Magnetic moments of Tb10Ru3Fe3Ga4 (R3)

The starting structure is that of Ce5Ru3Al2 (R3), with Ce replaced by Tb, the Ru on one of its sites replaced by Fe, and Al replaced by Ga.

Method
VASP relaxed the atoms and the lattice in PBE, with PBE PAW potentials (Fe_pv, Ga_d, Ru_pv, Tb_3), a 520 eV cutoff, Gaussian smearing of 0.1 eV and 4×4×4 k-points along the computed cell's own vectors. The spins are collinear and spin–orbit coupling is left out, so no moment has an orbital part. An atom's moment is the part within a sphere round it, so the atoms' moments needn't add up to the cell's.

Computing times, on virtual CPUs of a shared server
Method | k-points | Work | Runs | Total CPU time
PBE (VASP) | 4×4×4 | 1 cell of 20 atoms, relaxed | 3 | 9.2 h
A total includes any relaxation, mostly from another method's geometry, and further runs for band edges, spin states, other properties or references, whose cells and meshes can differ.

The 4f electrons of Tb are frozen in the core, as in Tb³⁺, so no computed moment includes theirs. By Hund's rules the free ion has 9 μB, from spin and orbit together, and a crystal's field can lower that. The PBE formation energy is against the pure elements, each relaxed by the same method, and has no fitted corrections. In a test on known compounds, such values lay typically 0.05 eV per atom from measured enthalpies, and over 0.18 in one case of ten. It doesn't show whether the crystal is stable against other compounds.

Structure
The crystal is trigonal (R3). Its 20-atom cell in POSCAR format:
Tb10Ru3Fe3Ga4
1.0
6.7358 3.8889 2.7469
-6.7358 3.8889 2.7469
0 -7.7779 2.7469
Fe Ga Ru Tb
3 4 3 10
Direct
0.1573 0.7885 0.0373
0.7885 0.0373 0.1573
0.0373 0.1573 0.7885
0.3161 0.9017 0.3975
0.9017 0.3975 0.3161
0.3975 0.3161 0.9017
0.9953 0.9953 0.9953
0.5335 0.2792 0.6569
0.2792 0.6569 0.5335
0.6569 0.5335 0.2792
0.1534 0.2201 0.4684
0.2201 0.4684 0.1534
0.4684 0.1534 0.2201
0.6974 0.915 0.4129
0.915 0.4129 0.6974
0.4129 0.6974 0.915
0.0913 0.846 0.6605
0.846 0.6605 0.0913
0.6605 0.0913 0.846
0.6217 0.6217 0.6217

Spin moments in μB, without the 4f electrons of Tb, in the same order of atoms:
PBE: 0.00 0.00 0.00 0.00 0.00 0.00 0.00 0.00 0.00 0.00 0.00 0.00 0.00 0.00 0.00 0.00 0.00 0.00 0.00 0.00

Results
Property | Method and value
Net spin moment of the 20-atom cell, without the 4f electrons of Tb | PBE gives 0.00 μB
Formation energy | PBE gives −0.335 eV/atom
Volume | PBE gives 21.59 Å³ per atom

In PBE the state given has no atom with a moment of 0.1 μB or more, and no gap or one of under 0.1 eV. Its spins started with sizes of 3 μB on Fe. The crystal was first relaxed from a start with parallel spins, and one other pattern of signs was then tried at that geometry. That ended with much the same moments as the first. An order that wasn't tried may lie lower. The relaxation kept the symmetry of the atoms and their starting spins. Any distortions of under 0.02 Å were then averaged out.